Relaxed structures: Y3ZrN4

In Y3ZrN4, every Zr atom was replaced by Ti or Hf. Each began in the structure of Y3ZrN4, and the atoms and the lattice relaxed within its symmetry.

Y3ZrN4 (Cmmm), relaxed in r2SCAN (our DFT code):
{"group": "Cmmm", "cell": {"a": 6.807, "b": 9.598, "c": 3.388}, "sites": [["N", "4h", 0.2363, 0.5, 0.5], ["N", "4i", 0, 0.2586, 0], ["Y", "2a", 0, 0, 0], ["Y", "4f", 0.25, 0.25, 0.5], ["Zr", "2b", 0, 0.5, 0]]}

Y3ZrN4 (Cmmm), relaxed in PBEsol (our DFT code):
{"group": "Cmmm", "cell": {"a": 6.754, "b": 9.523, "c": 3.361}, "sites": [["N", "4h", 0.2362, 0.5, 0.5], ["N", "4i", 0, 0.2586, 0], ["Y", "2a", 0, 0, 0], ["Y", "4f", 0.25, 0.25, 0.5], ["Zr", "2b", 0, 0.5, 0]]}

Y3ZrN4 (Cmmm), relaxed in WC (Quantum ESPRESSO):
{"group": "Cmmm", "cell": {"a": 6.764, "b": 9.537, "c": 3.366}, "sites": [["N", "4h", 0.2364, 0.5, 0.5], ["N", "4i", 0, 0.2585, 0], ["Y", "2a", 0, 0, 0], ["Y", "4f", 0.25, 0.25, 0.5], ["Zr", "2b", 0, 0.5, 0]]}

Y3ZrN4 (Cmmm), relaxed in r2SCAN-L (VASP):
{"group": "Cmmm", "cell": {"a": 6.799, "b": 9.587, "c": 3.385}, "sites": [["N", "4h", 0.2369, 0.5, 0.5], ["N", "4i", 0, 0.2583, 0], ["Y", "2a", 0, 0, 0], ["Y", "4f", 0.25, 0.25, 0.5], ["Zr", "2b", 0, 0.5, 0]]}

Y3TiN4 (Cmmm), relaxed in PBEsol (our DFT code):
{"group": "Cmmm", "cell": {"a": 6.649, "b": 9.343, "c": 3.311}, "sites": [["N", "4h", 0.2297, 0.5, 0.5], ["N", "4i", 0, 0.2639, 0], ["Ti", "2b", 0, 0.5, 0], ["Y", "2a", 0, 0, 0], ["Y", "4f", 0.25, 0.25, 0.5]]}

Y3TiN4 (Cmmm), relaxed in WC (Quantum ESPRESSO):
{"group": "Cmmm", "cell": {"a": 6.658, "b": 9.356, "c": 3.316}, "sites": [["N", "4h", 0.2298, 0.5, 0.5], ["N", "4i", 0, 0.2638, 0], ["Ti", "2b", 0, 0.5, 0], ["Y", "2a", 0, 0, 0], ["Y", "4f", 0.25, 0.25, 0.5]]}

Y3TiN4 (Cmmm), relaxed in r2SCAN-L (VASP):
{"group": "Cmmm", "cell": {"a": 6.692, "b": 9.412, "c": 3.337}, "sites": [["N", "4h", 0.2309, 0.5, 0.5], ["N", "4i", 0, 0.2629, 0], ["Ti", "2b", 0, 0.5, 0], ["Y", "2a", 0, 0, 0], ["Y", "4f", 0.25, 0.25, 0.5]]}

Y3HfN4 (Cmmm), relaxed in WC (Quantum ESPRESSO):
{"group": "Cmmm", "cell": {"a": 6.747, "b": 9.506, "c": 3.352}, "sites": [["Hf", "2b", 0, 0.5, 0], ["N", "4h", 0.233, 0.5, 0.5], ["N", "4i", 0, 0.2604, 0], ["Y", "2a", 0, 0, 0], ["Y", "4f", 0.25, 0.25, 0.5]]}

Y3HfN4 (Cmmm), relaxed in r2SCAN-L (VASP):
{"group": "Cmmm", "cell": {"a": 6.778, "b": 9.549, "c": 3.368}, "sites": [["Hf", "2b", 0, 0.5, 0], ["N", "4h", 0.2325, 0.5, 0.5], ["N", "4i", 0, 0.2607, 0], ["Y", "2a", 0, 0, 0], ["Y", "4f", 0.25, 0.25, 0.5]]}

Y3TiN4 (Cmmm), held on the lattice of Y3ZrN4, relaxed in r2SCAN (our DFT code):
{"group": "Cmmm", "cell": {"a": 6.807, "b": 9.598, "c": 3.388}, "sites": [["N", "4h", 0.2315, 0.5, 0.5], ["N", "4i", 0, 0.2627, 0], ["Ti", "2b", 0, 0.5, 0], ["Y", "2a", 0, 0, 0], ["Y", "4f", 0.25, 0.25, 0.5]]}

Y3TiN4 (Cmmm), held on the lattice of Y3ZrN4, relaxed in PBEsol (our DFT code):
{"group": "Cmmm", "cell": {"a": 6.754, "b": 9.523, "c": 3.361}, "sites": [["N", "4h", 0.2304, 0.5, 0.5], ["N", "4i", 0, 0.2633, 0], ["Ti", "2b", 0, 0.5, 0], ["Y", "2a", 0, 0, 0], ["Y", "4f", 0.25, 0.25, 0.5]]}

Y3TiN4 (Cmmm), held on the lattice of Y3ZrN4, relaxed in WC (Quantum ESPRESSO):
{"group": "Cmmm", "cell": {"a": 6.764, "b": 9.537, "c": 3.366}, "sites": [["N", "4h", 0.2305, 0.5, 0.5], ["N", "4i", 0, 0.2632, 0], ["Ti", "2b", 0, 0.5, 0], ["Y", "2a", 0, 0, 0], ["Y", "4f", 0.25, 0.25, 0.5]]}

Y3TiN4 (Cmmm), held on the lattice of Y3ZrN4, relaxed in r2SCAN-L (VASP):
{"group": "Cmmm", "cell": {"a": 6.799, "b": 9.587, "c": 3.385}, "sites": [["N", "4h", 0.2316, 0.5, 0.5], ["N", "4i", 0, 0.2621, 0], ["Ti", "2b", 0, 0.5, 0], ["Y", "2a", 0, 0, 0], ["Y", "4f", 0.25, 0.25, 0.5]]}
